Orthorhombic RhSn2 from first principles

RhSn2 was built from RhIn2 (Fddd) by replacing In by Sn.

We optimised the atoms and lattice with plane-wave r2SCAN in VASP, keeping the symmetry. We then ran N12 (VASP) on the result. For comparison we relaxed it with PBEsol (Quantum ESPRESSO) and the machine-learned potential PET-MAD-S 1.6.

Computing times, on virtual CPUs of a shared AMD EPYC server
Method | k-points | One run
r2SCAN (VASP) | 7×7×7 | not given
r2SCAN (GPAW) | 7×7×7 | 40 min on 8 CPUs
PBEsol (Quantum ESPRESSO) | 7×7×7 | not given
N12 (VASP) | 7×7×7 | not given
PET-MAD-S 1.6 | n/a | under 1 s on 1 CPU
One run is the wall time to compute the 12-atom cell from scratch, at fixed geometry with those k-points, plus any analysis of its bands, orbitals and charges, which differs between methods.

N12 is a nonseparable gradient functional of the Minnesota family, fitted to molecules and solids. The density of states is a broadened average over interpolated bands, and can be 20% or more from the value at the Fermi level itself.

The crystal is orthorhombic (Fddd). Its primitive cell in POSCAR format:
RhSn2
1.0
5.3401 0 0
-2.6701 -5.1433 0
-2.6701 0 -8.7914
Rh Sn
4 8
Direct
0.1218 0.5 0.2436
0.6282 0 0.2564
0.3782 0.5 0.7564
0.3718 0 0.7436
0.0899 0.1799 0.5
0.6601 0.3201 0
0.4101 0.8201 0.5
0.3399 0.6799 0
0.8342 0.5 0.6684
0.9158 0 0.8316
0.6658 0.5 0.3316
0.0842 0 0.1684

Property | r2SCAN | PBEsol | PET-MAD-S 1.6 | N12
Formation energy (eV/atom) | −0.303 | −0.411 | −0.316 | n/a
Volume per atom (Å³) | 20.12 | 19.66 | 20.04 | n/a
Bulk modulus (GPa) | n/a | n/a | 89 | n/a
Density of states within 0.4 eV of E_F (states/eV per atom) | 0.42 | 0.45 | n/a | 0.47

It has no band gap in r2SCAN, and the states at the Fermi level are mainly Rh d and Sn p.

At 0 K, PET-MAD-S 1.6 finds it unstable, with imaginary vibration in a supercell of 48 atoms (down to 41i cm⁻¹).